Relaxed structures: B

Biaxial strain was applied to pure B in the (0001) plane. Positive strain is tensile. The atoms and the rest of the lattice relaxed, so that the only stress is the imposed one.

B (R-3m), relaxed in optB86b-vdW (VASP):
{"group": "R-3m", "cell": {"a": 4.901, "c": 12.54}, "sites": [["B", "18h", 0.0606, 0.5303, 0.3089], ["B", "18h", 0.0956, 0.5478, 0.5581]]}

B (R-3m), relaxed in r2SCAN+rVV10 (VASP):
{"group": "R-3m", "cell": {"a": 4.896, "c": 12.509}, "sites": [["B", "18h", 0.0597, 0.5298, 0.309], ["B", "18h", 0.0961, 0.5481, 0.558]]}

B (R-3m), -1% biaxial strain in the (0001) plane, relaxed in PBEsol (GPAW):
{"group": "R-3m", "cell": {"a": 4.824, "c": 12.512}, "sites": [["B", "18h", 0.0629, 0.5314, 0.309], ["B", "18h", 0.0942, 0.5471, 0.5585]]}

B (R-3m), -1% biaxial strain in the (0001) plane, relaxed in optB86b-vdW (VASP):
{"group": "R-3m", "cell": {"a": 4.852, "c": 12.559}, "sites": [["B", "18h", 0.0621, 0.531, 0.309], ["B", "18h", 0.0944, 0.5472, 0.5583]]}

B (R-3m), -1% biaxial strain in the (0001) plane, relaxed in r2SCAN+rVV10 (VASP):
{"group": "R-3m", "cell": {"a": 4.847, "c": 12.525}, "sites": [["B", "18h", 0.0612, 0.5306, 0.309], ["B", "18h", 0.095, 0.5475, 0.5582]]}

B (R-3m), -2% biaxial strain in the (0001) plane, relaxed in PBEsol (GPAW):
{"group": "R-3m", "cell": {"a": 4.775, "c": 12.533}, "sites": [["B", "18h", 0.0641, 0.532, 0.309], ["B", "18h", 0.0929, 0.5465, 0.5587]]}

B (R-3m), -2% biaxial strain in the (0001) plane, relaxed in optB86b-vdW (VASP):
{"group": "R-3m", "cell": {"a": 4.803, "c": 12.579}, "sites": [["B", "18h", 0.0633, 0.5317, 0.309], ["B", "18h", 0.0933, 0.5466, 0.5584]]}

B (R-3m), -2% biaxial strain in the (0001) plane, relaxed in r2SCAN+rVV10 (VASP):
{"group": "R-3m", "cell": {"a": 4.798, "c": 12.543}, "sites": [["B", "18h", 0.0626, 0.5313, 0.309], ["B", "18h", 0.0939, 0.5469, 0.5584]]}

B (R-3m), -3% biaxial strain in the (0001) plane, relaxed in PBEsol (GPAW):
{"group": "R-3m", "cell": {"a": 4.727, "c": 12.556}, "sites": [["B", "18h", 0.0651, 0.5326, 0.309], ["B", "18h", 0.0917, 0.5458, 0.5588]]}

B (R-3m), -3% biaxial strain in the (0001) plane, relaxed in optB86b-vdW (VASP):
{"group": "R-3m", "cell": {"a": 4.754, "c": 12.601}, "sites": [["B", "18h", 0.0645, 0.5322, 0.309], ["B", "18h", 0.0921, 0.546, 0.5585]]}

B (R-3m), -3% biaxial strain in the (0001) plane, relaxed in r2SCAN+rVV10 (VASP):
{"group": "R-3m", "cell": {"a": 4.749, "c": 12.562}, "sites": [["B", "18h", 0.0638, 0.5319, 0.309], ["B", "18h", 0.0927, 0.5463, 0.5585]]}

B (R-3m), -3% biaxial strain in the (0001) plane, other dimensions held, relaxed in PBEsol (GPAW):
{"group": "R-3m", "cell": {"a": 4.727, "c": 12.493}, "sites": [["B", "18h", 0.0653, 0.5326, 0.3089], ["B", "18h", 0.0919, 0.546, 0.5588]]}

B (R-3m), -3% biaxial strain in the (0001) plane, other dimensions held, relaxed in optB86b-vdW (VASP):
{"group": "R-3m", "cell": {"a": 4.754, "c": 12.54}, "sites": [["B", "18h", 0.0646, 0.5323, 0.3089], ["B", "18h", 0.0923, 0.5461, 0.5585]]}

B (R-3m), -3% biaxial strain in the (0001) plane, other dimensions held, relaxed in r2SCAN+rVV10 (VASP):
{"group": "R-3m", "cell": {"a": 4.749, "c": 12.508}, "sites": [["B", "18h", 0.0639, 0.532, 0.3089], ["B", "18h", 0.0929, 0.5464, 0.5585]]}
